Computed properties of WReS2Te2 (Cm)

This crystal was derived from MoReS2Te2 (Cm; itself made from MoS2 by substitution) by replacing Mo by W.

The DFT code relaxed the cell in r2SCAN+D3(BJ), with the DFT code's soft PAW datasets, plane waves to 500 eV, Gaussian smearing of 0.1 eV. That geometry also served for the hybrid HSE12s. A copy was also relaxed with the hybrid HSE06+D3(BJ) and rVV10.

Computing times, on virtual CPUs of a shared AMD EPYC server
Method | k-points | One run
r2SCAN+D3(BJ) | 10×6×10 | 2.4 min on 4 CPUs
rVV10 | 10×6×10 | 3.6 min on 2 CPUs
r2SCAN+SOC | 10×6×10 | 3.9 min on 8 CPUs
HSE12s | 10×6×10 | 3.8 min on 16 CPUs
HSE06+D3(BJ) | 10×6×10 | 1.9 min on 16 CPUs
One run is the wall time to compute the 12-atom cell from scratch, at fixed geometry with those k-points, plus any analysis of its bands, orbitals and charges, which differs between methods.

The formation energy's elemental references include the S8 molecule. HSE06+D3(BJ): In tests on layered crystals, this functional made a layer's own lattice about 1% too small, and put the layers about 3% too close. HSE06+D3(BJ) tends to make a metal's bands too wide and its moments too large, so a GGA is often nearer to measurement. HSE12s tends to make a metal's bands too wide and its moments too large, so a GGA is often nearer to measurement. HSE12s is a refit of the screened hybrid HSE06, with more exact exchange of half the range. The density of states is a broadened average over interpolated bands, and can be 20% or more from the value at the Fermi level itself.

The crystal is monoclinic (Cm). Its primitive cell in extended XYZ format, in Å:
12
Lattice="0 -3.2656 0 5.8855 0 0.0107 -3.2083 1.6328 13.4645" pbc="T T T"
S -1.102 -1.633 8.565
S 3.87 0 1.681
S 1.811 0 8.474
S 1.824 0 11.529
W -2.169 0 10.001
W 0.887 -1.633 10.017
Te 3.8 0 5.439
Te -1.116 -1.633 11.897
Te 0.766 -1.633 4.93
Te 0.807 -1.633 1.696
Re 4.474 -1.633 3.299
Re 2.213 0 3.325

Formation energy (eV/atom): r2SCAN+D3(BJ) gives −0.389, HSE06+D3(BJ) gives −0.425, rVV10 gives −0.291
Volume per atom (Å³): r2SCAN+D3(BJ) gives 21.57, HSE06+D3(BJ) gives 19.85, rVV10 gives 22.49
Density of states within 0.4 eV of E_F (states/eV per atom): r2SCAN+D3(BJ) gives 0.18, HSE06+D3(BJ) gives 0.11, rVV10 gives 0.24, HSE12s gives 0.13

It has no band gap in r2SCAN+D3(BJ). It has none in HSE12s or HSE06+D3(BJ) either.